Relaxed structures: TiWO5

In TiWO5, every Ti atom was replaced by V, Mo or Hf. Each began in the structure of TiWO5, and the atoms and the lattice relaxed within its symmetry.

HfWO5 (Amm2), unstable to distortion according to a learned potential, relaxed in PBEsol (VASP):
{"group": "Amm2", "cell": {"a": 3.841, "b": 3.844, "c": 13.303}, "sites": [["Hf", "2a", 0, 0, 0.1495], ["O", "2a", 0, 0, 0.3294], ["O", "2a", 0, 0, 0.7027], ["O", "2a", 0, 0, 0.989], ["O", "2b", 0.5, 0, 0.1243], ["O", "2b", 0.5, 0, 0.8496], ["W", "2a", 0, 0, 0.8554]]}

MoWO5 (Amm2), held on the lattice of TiWO5, relaxed in PBEsol (VASP):
{"group": "Amm2", "cell": {"a": 3.76, "b": 3.801, "c": 12.672}, "sites": [["Mo", "2a", 0, 0, 0.1453], ["O", "2a", 0, 0, 0.3138], ["O", "2a", 0, 0, 0.6906], ["O", "2a", 0, 0, 0.9981], ["O", "2b", 0.5, 0, 0.1464], ["O", "2b", 0.5, 0, 0.8519], ["W", "2a", 0, 0, 0.8539]]}
